Ge2SbPO (Cm)

Ge2SbPO was modelled from Ge2P2O (Cmc21; itself made from Si2N2O by substitution) by making a 1 + 1 superlattice of P and Sb (001) planes (on the ordered crystal's own axes).

Structure relaxed by PBEsol in the program VASP. Also run on that structure: LAK (VASP).

Computing times, on virtual CPUs of a shared server
Method | k-points | One run
PBEsol (VASP) | 4×5×5 | 2.7 min on 2 CPUs
LAK (VASP) | 4×5×5 | 4.6 min on 2 CPUs
One run is the wall time to compute the 10-atom cell from scratch, at fixed geometry with those k-points, plus any analysis of its bands, orbitals and charges, which differs between methods.

The formation energy's elemental references include orthorhombic P.

The crystal is monoclinic (Cm). Its primitive cell in extended XYZ format, in Å:
10
Lattice="0.0554 0.0918 -6.3199 3.0763 -5.5726 0.0556 -6.364 0.1314 0.0556" pbc="T T T"
O -0.723 -1.197 -5.466
O -2.32 -3.839 -1.763
Sb -2.062 -0.488 -2.176
Sb 0.527 -2.052 -2.176
P -1.062 -5.182 -5.274
P -4.094 -3.351 -5.274
Ge -1.866 0.073 -4.783
Ge -1.4 -5.328 -1.301
Ge -4.065 -3.717 -1.301
Ge 0.933 -1.618 -4.783

Band gap (eV): PBEsol gives 0.00, LAK gives 0.17
Formation energy (eV/atom): PBEsol gives −0.296
Volume per atom (Å³): PBEsol gives 22.15

It has no band gap in PBEsol. The machine-learned potential SevenNet-0 has no result, as it relaxes the crystal to another structure.